Relaxed structures: ScInN2

A uniaxial stress strained ScInN2 along [0001]. Positive strain is tensile. Indices refer to the conventional cell of the ordered crystal (R-3m). On the cubic axes of the simpler crystal in which Sc and In aren't told apart, [0001] is of the type <111>. The atoms and the rest of the lattice relaxed, so that the only stress is the imposed one.

ScInN2 (R-3m), -0.75% uniaxial strain along [0001], relaxed in PBE (Quantum ESPRESSO):
{"group": "R-3m", "cell": {"a": 3.288, "c": 15.632}, "sites": [["In", "3b", 0, 0, 0.5], ["N", "6c", 0, 0, 0.2547], ["Sc", "3a", 0, 0, 0]]}

ScInN2 (R-3m), +0.75% uniaxial strain along [0001], relaxed in PBE (Quantum ESPRESSO):
{"group": "R-3m", "cell": {"a": 3.278, "c": 15.868}, "sites": [["In", "3b", 0, 0, 0.5], ["N", "6c", 0, 0, 0.2547], ["Sc", "3a", 0, 0, 0]]}

ScInN2 (R-3m), +1.5% uniaxial strain along [0001], relaxed in PBE (Quantum ESPRESSO):
{"group": "R-3m", "cell": {"a": 3.274, "c": 15.986}, "sites": [["In", "3b", 0, 0, 0.5], ["N", "6c", 0, 0, 0.2547], ["Sc", "3a", 0, 0, 0]]}

ScInN2 (R-3m), +1.5% uniaxial strain along [0001], other dimensions held, relaxed in PBE (Quantum ESPRESSO):
{"group": "R-3m", "cell": {"a": 3.283, "c": 15.986}, "sites": [["In", "3b", 0, 0, 0.5], ["N", "6c", 0, 0, 0.2547], ["Sc", "3a", 0, 0, 0]]}
